Relaxed structures: InGaSb2

Films of InGaSb2 with (11-20) faces were cut to different thicknesses. Each has the bulk's composition, and bare surfaces. Indices refer to the conventional cell of the ordered crystal (R3m). On the cubic axes of the simpler crystal in which Ga and In aren't told apart, (11-20) is of the type {110}. The in-plane lattice was held at the bulk's, and all atoms relaxed.

The (11-20) surface of InGaSb2 (R3m), 6.7 Å film, relaxed in PBEsol:
12
Lattice="7.7554 0 0 -2.5708 7.2941 0 0 0 17.4652" pbc="T T F"
Sb 3.958 2.845 6.15
Sb -1.422 6.328 6.325
In 3.672 0.155 6.891
Ga 6.261 3.774 7.028
Sb 0.142 2.536 8.733
In 2.879 3.454 8.733
Sb 2.88 6.294 8.733
Ga -2.311 7.101 8.733
Ga 6.261 3.774 10.437
In 3.672 0.155 10.574
Sb -1.422 6.328 11.14
Sb 3.958 2.845 11.315
